Relaxed structures: LuPd4

In LuPd4, a fraction x of the Pd atoms was replaced by Au. Every composition used one cell of 5 atoms with 4 of these sites, and the atoms and the lattice relaxed.

LuPd3Au (Cm), relaxed in PBEsol:
{"group": "Cm", "cell": {"a": 8.941, "b": 4.077, "c": 6.331, "beta": 134.05}, "sites": [["Au", "2a", 0.1934, 0, 0.6015], ["Lu", "2a", 0.0056, 0, 0.0028], ["Pd", "2a", 0.0933, 0.5, 0.7895], ["Pd", "2a", 0.3023, 0.5, 0.3981], ["Pd", "2a", 0.4053, 0, 0.208]]}

LuPd2Au2 (C2/m), relaxed in PBEsol:
{"group": "C2/m", "cell": {"a": 8.976, "b": 4.109, "c": 6.358, "beta": 133.19}, "sites": [["Au", "4i", 0.1974, 0, 0.6054], ["Lu", "2a", 0, 0, 0], ["Pd", "4i", 0.0955, 0.5, 0.7934]]}

LuPdAu3 (Cm), relaxed in PBEsol:
{"group": "Cm", "cell": {"a": 9.229, "b": 4.075, "c": 6.531, "beta": 134.39}, "sites": [["Au", "2a", 0.1016, 0.5, 0.7982], ["Au", "2a", 0.1955, 0, 0.5974], ["Au", "2a", 0.3013, 0.5, 0.3988], ["Lu", "2a", 0.0012, 0, 0.0042], ["Pd", "2a", 0.4005, 0, 0.2015]]}

LuAu4 (I4/m), relaxed in r2SCAN:
{"group": "I4/m", "cell": {"a": 6.691, "c": 4.139}, "sites": [["Au", "8h", 0.1007, 0.7001, 0.5], ["Lu", "2a", 0, 0, 0]]}

LuAu4 (I4/m), relaxed in PBEsol:
{"group": "I4/m", "cell": {"a": 6.625, "c": 4.104}, "sites": [["Au", "8h", 0.1006, 0.6994, 0.5], ["Lu", "2a", 0, 0, 0]]}
